V2Ni12Si7 (P-3)

V2Ni12Si7 was derived from Hf2Ni12Si7 (P-3) by replacing Hf by V.

The geometry is from r2SCAN (our DFT code, 500 eV cutoff) under symmetry constraints. Single-point runs followed with the hybrid HSE06 (our DFT code). Values from PBEsol (our DFT code) and the machine-learned potential MACE-MPA-0 follow a separate relaxation.

Computing times, on virtual CPUs of a shared Intel Xeon server
Method | k-points | One run
r2SCAN (our DFT code) | 4×4×9 | 3.1 min on 8 CPUs
r2SCAN (VASP) | 4×4×9 | not given
PBEsol (our DFT code) | 4×4×9 | 4 min on 4 CPUs
HSE06 (our DFT code) | 4×4×9 | 4.3 min on 16 CPUs
HSEsol (our DFT code) | 4×4×9 | 4.4 min on 16 CPUs
MACE-MPA-0 | n/a | 1.1 s on 1 CPU
One run is the wall time to compute the 21-atom cell from scratch, at fixed geometry with those k-points, plus any analysis of its bands, orbitals and charges, which differs between methods.

r2SCAN tends to overstate a metal's moments. HSE06 tends to make a metal's bands too wide and its moments too large, so a GGA is often nearer to measurement. The density of states is a broadened average over interpolated bands, and can be 20% or more from the value at the Fermi level itself. Bulk V2Ni12Si7 was computed with parallel spins. At its relaxed geometry under PBEsol, one antiparallel start ends about 65 meV per magnetic atom higher, and no other order was tried. That test may not hold for r2SCAN, which finds much larger moments.

The crystal is trigonal, P-3 (No. 147), with a = 9.231 Å, c = 3.319 Å. Its sites are Si 1a (0, 0, 0), 6g (0.4208, 0.1307, 0.250); Ni 6g (0.6178, 0.0551, 0.251), 6g (0.1075, 0.2608, 0.248); V 2d (1/3, 2/3, 0.252).

Property | Method and value
Formation energy (eV/atom) | r2SCAN gives −0.492, PBEsol gives −0.534, MACE-MPA-0 gives −0.484
Spin moment per atom (μB) | r2SCAN gives 0.27, HSE06 gives 0.29, PBEsol gives 0.21
Volume per atom (Å³) | r2SCAN gives 11.66, PBEsol gives 11.50, MACE-MPA-0 gives 11.77
Bulk modulus (GPa) | MACE-MPA-0 gives 159
Density of states within 0.4 eV of E_F (states/eV per atom) | r2SCAN gives 0.49, HSE06 gives 0.25, PBEsol gives 0.60

It has no band gap in r2SCAN, and the states at the Fermi level are mainly Ni d and V d. It has none in HSE06 or HSEsol either.

At 0 K, MACE-MPA-0 finds it unstable, with imaginary vibration at the zone centre (down to 111i cm⁻¹).